Relaxed structures: Pb2NCl

In Pb2NCl, every Pb atom was replaced by Sr, Sn or Ba. Each began in the structure of Pb2NCl, and the atoms and the lattice relaxed within its symmetry.

Ba2NCl (R-3m), relaxed in PBE (GPAW):
{"group": "R-3m", "cell": {"a": 4.141, "c": 23.031}, "sites": [["Ba", "6c", 0, 0, 0.2312], ["Cl", "3a", 0, 0, 0], ["N", "3b", 0, 0, 0.5]]}

Ba2NCl (R-3m), held on the lattice of Pb2NCl, relaxed in PBE (GPAW):
{"group": "R-3m", "cell": {"a": 3.798, "c": 22.169}, "sites": [["Ba", "6c", 0, 0, 0.2335], ["Cl", "3a", 0, 0, 0], ["N", "3b", 0, 0, 0.5]]}
